Relaxed structures: PtSb2

Films of PtSb2 with (10-10) faces were cut to different thicknesses. Each has the bulk's composition, and bare surfaces. The in-plane lattice was held at the bulk's, and all atoms relaxed.

PtSb2 (P-3m1), relaxed in PBE (VASP):
{"group": "P-3m1", "cell": {"a": 4.029, "c": 5.261}, "sites": [["Pt", "1b", 0, 0, 0.5], ["Sb", "2d", "1/3", "2/3", 0.2375]]}

The (10-10) surface of PtSb2 (P-3m1), 3.5 Å film, relaxed in PBE (VASP):
3
Lattice="4.0302 0 0 0 5.2581 0 0 0 15.3066" pbc="T T F"
Sb 2.015 3.805 6.861
Pt 0 0.024 7.653
Sb 2.015 1.502 8.445

The (10-10) surface of PtSb2 (P-3m1), 6.9 Å film, relaxed in PBE (VASP):
6
Lattice="4.0302 0 0 0 5.2581 0 0 0 18.7664" pbc="T T F"
Sb 2.015 3.261 6.599
Pt 0 4.456 7.792
Sb 2.015 0.888 8.316
Sb 0 4.419 10.45
Pt 2.015 0.85 10.975
Sb 0 2.046 12.167

The (10-10) surface of PtSb2 (P-3m1), 10.4 Å film, relaxed in PBE (VASP):
9
Lattice="4.0302 0 0 0 5.2581 0 0 0 22.2263" pbc="T T F"
Sb 2.015 3.425 6.737
Pt 0 4.854 7.656
Sb 2.015 1.102 8.561
Sb 0 3.834 10.099
Pt 2.015 0.024 11.113
Sb 0 1.473 12.127
Sb 2.015 4.205 13.666
Pt 0 0.452 14.57
Sb 2.015 1.882 15.489

The (10-10) surface of PtSb2 (P-3m1), 13.8 Å film, relaxed in PBE (VASP):
12
Lattice="4.0302 0 0 0 5.2581 0 0 0 25.6861" pbc="T T F"
Sb 2.015 3.306 6.686
Pt 0 4.719 7.65
Sb 2.015 0.998 8.496
Sb 0 3.704 10.099
Pt 2.015 5.214 11.039
Sb 0 1.331 12.239
Sb 2.015 3.976 13.447
Pt 0 0.092 14.648
Sb 2.015 1.602 15.587
Sb 0 4.309 17.19
Pt 2.015 0.588 18.036
Sb 0 2.001 19
